Relaxed structures: InGa4As5

In InGa4As5, every As atom was replaced by N, P or Sb. Each began in the structure of InGa4As5, and the atoms and the lattice relaxed within its symmetry.

InGa4As5 (I-4), relaxed in r2SCAN (GPAW):
{"group": "I-4", "cell": {"a": 9.106, "c": 5.765}, "sites": [["As", "2d", 0, 0.5, 0.75], ["As", "8g", 0.1054, 0.7914, 0.2346], ["Ga", "8g", 0.0997, 0.3036, 0.0009], ["In", "2b", 0, 0, 0.5]]}

InGa4N5 (I-4), relaxed in r2SCAN (GPAW):
{"group": "I-4", "cell": {"a": 7.307, "c": 4.633}, "sites": [["Ga", "8g", 0.0987, 0.3039, 0.0013], ["In", "2b", 0, 0, 0.5], ["N", "2d", 0, 0.5, 0.75], ["N", "8g", 0.1079, 0.7886, 0.2305]]}

InGa4P5 (I-4), relaxed in r2SCAN (GPAW):
{"group": "I-4", "cell": {"a": 8.789, "c": 5.565}, "sites": [["Ga", "8g", 0.0995, 0.3036, 0.0009], ["In", "2b", 0, 0, 0.5], ["P", "2d", 0, 0.5, 0.75], ["P", "8g", 0.1057, 0.7911, 0.2343]]}

InGa4P5 (I-4), held on the lattice of InGa4As5, relaxed in PBEsol (VASP):
{"group": "I-4", "cell": {"a": 9.081, "c": 5.749}, "sites": [["Ga", "8g", 0.0993, 0.3032, 0.0015], ["In", "2b", 0, 0, 0.5], ["P", "2d", 0, 0.5, 0.75], ["P", "8g", 0.1057, 0.791, 0.2348]]}

InGa4P5 (I-4), held on the lattice of InGa4As5, relaxed in r2SCAN (GPAW):
{"group": "I-4", "cell": {"a": 9.106, "c": 5.765}, "sites": [["Ga", "8g", 0.0992, 0.3031, 0.0016], ["In", "2b", 0, 0, 0.5], ["P", "2d", 0, 0.5, 0.75], ["P", "8g", 0.1055, 0.7914, 0.2354]]}
